MgLaYAl (F-43m)

The starting structure is a calculated one from the Alexandria database (agm001321046).

PBEsol: plane-wave DFT (our DFT code), gave the structure
HSE06: hybrid DFT (our DFT code), relaxed for itself
PET-OMat-S: machine-learned potential, relaxed for itself
HLE17: meta-GGA DFT (VASP), at the PBEsol geometry

Computing times, on virtual CPUs of a shared AMD EPYC server
Method | k-points | One run
PBEsol (our DFT code) | 9×9×9 | 16 s on 1 CPU
HLE17 (VASP) | 9×9×9 | not given
r2SCAN (VASP) | 9×9×9 | not given
HSE06 (our DFT code) | 7×7×7 | 2.5 min on 2 CPUs
PET-OMat-S | n/a | under 1 s on 1 CPU
One run is the wall time to compute the 4-atom cell from scratch, at fixed geometry with those k-points, plus any analysis of its bands, orbitals and charges, which differs between methods.

The Fermi velocity is from interpolated bands, which at times puts it 10 to 20% too low. HSE06 tends to make a metal's bands too wide and its moments too large, so a GGA is often nearer to measurement. HLE17 is the meta-GGA TPSS with its exchange raised by a quarter and its correlation halved, for band gaps. The density of states is a broadened average over interpolated bands, and can be 20% or more from the value at the Fermi level itself.

Property | Method and value
Formation energy (eV/atom) | PBEsol gives −0.267, HSE06 gives −0.350, PET-OMat-S gives −0.277
Volume per atom (Å³) | PBEsol gives 26.01, HSE06 gives 26.98, PET-OMat-S gives 26.90
Bulk modulus (GPa) | PBEsol gives 51, PET-OMat-S gives 45
Density of states at E_F (states/eV per atom) | PBEsol gives 0.70, HSE06 gives 0.46, HLE17 gives 0.86
Shear modulus (GPa) | PBEsol gives 33, PET-OMat-S gives 30
Debye temperature from elasticity (K) | PBEsol gives 301, PET-OMat-S gives 291
Highest phonon at Γ (cm⁻¹) | PBEsol gives 221, HSE06 gives 219, PET-OMat-S gives 213
Mean Fermi velocity (10⁵ m/s) | PBEsol gives 2.7, HSE06 gives 4.0, HLE17 gives 2.2

It has no band gap in PBEsol, and the states at the Fermi level are mainly Y d and La d. It has none in HSE06 either.

At 0 K, PBEsol finds no imaginary vibration at the zone centre.

The crystal is cubic (F-43m). Its primitive cell in POSCAR format:
MgLaYAl
1.0
0 3.733 3.733
3.733 0 3.733
3.733 3.733 0
Mg Al Y La
1 1 1 1
Direct
0.75 0.75 0.75
0.25 0.25 0.25
0.5 0.5 0.5
0 0 0